Relaxed structures: RuSi

In RuSi, one Ru atom in 16 was replaced by V or Cr. All runs used one cell of 32 atoms, in which the atoms and the lattice relaxed.

RuSi (P213), relaxed in HISS (our DFT code):
{"group": "P2_13", "cell": {"a": 4.66}, "sites": [["Ru", "4a", 0.1293, 0.1293, 0.1293], ["Si", "4a", 0.1619, 0.3381, 0.6619]]}

V substituting for Ru in RuSi (P213), 1 in 16, spin-polarized, relaxed in r2SCAN (our DFT code):
{"group": "R3", "cell": {"a": 13.282, "c": 8.184}, "sites": [["Ru", "9b", 0.0003, 0.4983, 0.621], ["Ru", "9b", 0.003, 0.1271, 0.1261], ["Ru", "9b", 0.0045, 0.6285, 0.1284], ["Ru", "9b", 0.0404, 0.2072, 0.4609], ["Ru", "9b", 0.1742, 0.4631, 0.4602], ["Si", "3a", 0, 0, 0.9102], ["Si", "9b", 0.054, 0.3555, 0.6941], ["Si", "9b", 0.0545, 0.8561, 0.7018], ["Si", "9b", 0.1384, 0.1134, 0.3579], ["Si", "9b", 0.1419, 0.695, 0.6958], ["Si", "9b", 0.1667, 0.334, 0.2471], ["V", "3a", 0, 0, 0.61]]}

V substituting for Ru in RuSi (P213), 1 in 16, spin-polarized, relaxed in PBEsol (VASP) (doubtful):
{"group": "R3", "cell": {"a": 13.234, "c": 8.15}, "sites": [["Ru", "9b", 0.0048, 0.1277, 0.1262], ["Ru", "9b", 0.0068, 0.6293, 0.1307], ["Ru", "9b", 0.0393, 0.2076, 0.4631], ["Ru", "9b", 0.1644, 0.334, 0.9515], ["Ru", "9b", 0.1752, 0.4638, 0.4588], ["Si", "3a", 0, 0, 0.9073], ["Si", "9b", 0.0002, 0.5002, 0.9124], ["Si", "9b", 0.0536, 0.854, 0.7017], ["Si", "9b", 0.0543, 0.3552, 0.6939], ["Si", "9b", 0.1357, 0.1119, 0.3584], ["Si", "9b", 0.142, 0.6946, 0.6967], ["V", "3a", 0, 0, 0.6126]]}

V substituting for Ru in RuSi (P213), 1 in 16, spin-polarized, relaxed in LDA (our DFT code) (doubtful):
{"group": "R3", "cell": {"a": 13.158, "c": 8.102}, "sites": [["Ru", "9b", 0.0044, 0.1275, 0.126], ["Ru", "9b", 0.0063, 0.629, 0.1305], ["Ru", "9b", 0.0394, 0.2075, 0.463], ["Ru", "9b", 0.1645, 0.334, 0.9521], ["Ru", "9b", 0.1747, 0.4636, 0.4585], ["Si", "3a", 0, 0, 0.9072], ["Si", "9b", 0.0002, 0.5002, 0.9127], ["Si", "9b", 0.0535, 0.8542, 0.7015], ["Si", "9b", 0.0545, 0.3555, 0.6937], ["Si", "9b", 0.1356, 0.1116, 0.3586], ["Si", "9b", 0.1418, 0.6945, 0.6966], ["V", "3a", 0, 0, 0.613]]}

V substituting for Ru in RuSi (P213), 1 in 16, spin-polarized, relaxed in r2SCAN+rVV10 (our DFT code):
{"group": "R3", "cell": {"a": 13.254, "c": 8.166}, "sites": [["Ru", "9b", 0.0004, 0.4983, 0.6203], ["Ru", "9b", 0.0035, 0.1274, 0.1263], ["Ru", "9b", 0.0049, 0.6288, 0.1286], ["Ru", "9b", 0.0402, 0.2074, 0.4611], ["Ru", "9b", 0.1748, 0.4633, 0.4604], ["Si", "3a", 0, 0, 0.9103], ["Si", "9b", 0.0538, 0.3552, 0.6942], ["Si", "9b", 0.0544, 0.8559, 0.7018], ["Si", "9b", 0.1384, 0.1136, 0.3579], ["Si", "9b", 0.1421, 0.6951, 0.6959], ["Si", "9b", 0.1666, 0.3339, 0.2468], ["V", "3a", 0, 0, 0.6098]]}

V substituting for Ru in RuSi (P213), 1 in 16, spin-polarized, relaxed in HSE06 (our DFT code):
{"group": "R3", "cell": {"a": 13.227, "c": 8.153}, "sites": [["Ru", "9b", 0.0002, 0.4987, 0.6219], ["Ru", "9b", 0.0025, 0.1268, 0.1258], ["Ru", "9b", 0.0036, 0.628, 0.1281], ["Ru", "9b", 0.0414, 0.2079, 0.4593], ["Ru", "9b", 0.1738, 0.4627, 0.4609], ["Si", "3a", 0, 0, 0.9104], ["Si", "9b", 0.0537, 0.3557, 0.6945], ["Si", "9b", 0.0551, 0.8565, 0.7019], ["Si", "9b", 0.1383, 0.113, 0.358], ["Si", "9b", 0.142, 0.6949, 0.6961], ["Si", "9b", 0.167, 0.3347, 0.247], ["V", "3a", 0, 0, 0.6091]]}

V substituting for Ru in RuSi (P213), 1 in 16, spin-polarized, relaxed in HISS (our DFT code):
{"group": "R3", "cell": {"a": 13.161, "c": 8.116}, "sites": [["Ru", "9b", 0.0001, 0.4988, 0.6214], ["Ru", "9b", 0.003, 0.1269, 0.1258], ["Ru", "9b", 0.0038, 0.6282, 0.1283], ["Ru", "9b", 0.0415, 0.2082, 0.4592], ["Ru", "9b", 0.174, 0.4627, 0.4615], ["Si", "3a", 0, 0, 0.9095], ["Si", "9b", 0.0534, 0.3555, 0.6949], ["Si", "9b", 0.0554, 0.8562, 0.7028], ["Si", "9b", 0.1382, 0.1131, 0.3578], ["Si", "9b", 0.1424, 0.6952, 0.6963], ["Si", "9b", 0.167, 0.3349, 0.2464], ["V", "3a", 0, 0, 0.608]]}

Cr substituting for Ru in RuSi (P213), 1 in 16, spin-polarized, relaxed in r2SCAN (our DFT code):
{"group": "R3", "cell": {"a": 13.267, "c": 8.175}, "sites": [["Cr", "3a", 0, 0, 0.613], ["Ru", "9b", 0.0033, 0.127, 0.1259], ["Ru", "9b", 0.0051, 0.6283, 0.1296], ["Ru", "9b", 0.0407, 0.207, 0.4621], ["Ru", "9b", 0.1645, 0.3336, 0.9537], ["Ru", "9b", 0.1749, 0.4636, 0.4581], ["Si", "3a", 0, 0, 0.9094], ["Si", "9b", 0.0001, 0.5005, 0.9132], ["Si", "9b", 0.0539, 0.8552, 0.7009], ["Si", "9b", 0.0546, 0.356, 0.6938], ["Si", "9b", 0.1372, 0.1122, 0.3585], ["Si", "9b", 0.1414, 0.6945, 0.6967]]}

Cr substituting for Ru in RuSi (P213), 1 in 16, spin-polarized, relaxed in PBEsol (VASP):
{"group": "R3", "cell": {"a": 13.231, "c": 8.129}, "sites": [["Cr", "3a", 0, 0, 0.6156], ["Ru", "9b", 0.0048, 0.1275, 0.1264], ["Ru", "9b", 0.0058, 0.6285, 0.1293], ["Ru", "9b", 0.0397, 0.2083, 0.4626], ["Ru", "9b", 0.1652, 0.334, 0.9515], ["Ru", "9b", 0.1745, 0.4632, 0.4589], ["Si", "3a", 0, 0, 0.9065], ["Si", "9b", 0.0004, 0.5003, 0.912], ["Si", "9b", 0.0526, 0.8559, 0.6996], ["Si", "9b", 0.0543, 0.356, 0.6944], ["Si", "9b", 0.1355, 0.1112, 0.3611], ["Si", "9b", 0.1421, 0.695, 0.6968]]}

Cr substituting for Ru in RuSi (P213), 1 in 16, spin-polarized, relaxed in LDA (our DFT code):
{"group": "R3", "cell": {"a": 13.156, "c": 8.078}, "sites": [["Cr", "3a", 0, 0, 0.6161], ["Ru", "9b", 0.0044, 0.1273, 0.1262], ["Ru", "9b", 0.0052, 0.6281, 0.1289], ["Ru", "9b", 0.0398, 0.2083, 0.4623], ["Ru", "9b", 0.1653, 0.334, 0.9522], ["Ru", "9b", 0.1738, 0.463, 0.4588], ["Si", "3a", 0, 0, 0.9063], ["Si", "9b", 0.0005, 0.5003, 0.9123], ["Si", "9b", 0.0521, 0.8564, 0.6989], ["Si", "9b", 0.0544, 0.3563, 0.6944], ["Si", "9b", 0.1353, 0.1109, 0.3617], ["Si", "9b", 0.1419, 0.695, 0.6967]]}

Cr substituting for Ru in RuSi (P213), 1 in 16, spin-polarized, relaxed in r2SCAN+rVV10 (our DFT code):
{"group": "R3", "cell": {"a": 13.238, "c": 8.158}, "sites": [["Cr", "3a", 0, 0, 0.6124], ["Ru", "9b", 0.0038, 0.1273, 0.1261], ["Ru", "9b", 0.0055, 0.6286, 0.1298], ["Ru", "9b", 0.0404, 0.207, 0.4624], ["Ru", "9b", 0.1645, 0.3335, 0.953], ["Ru", "9b", 0.1753, 0.4637, 0.4584], ["Si", "3a", 0, 0, 0.9093], ["Si", "9b", 0.0001, 0.5005, 0.9129], ["Si", "9b", 0.0538, 0.8551, 0.701], ["Si", "9b", 0.0544, 0.3557, 0.6939], ["Si", "9b", 0.1373, 0.1125, 0.3584], ["Si", "9b", 0.1416, 0.6947, 0.6968]]}
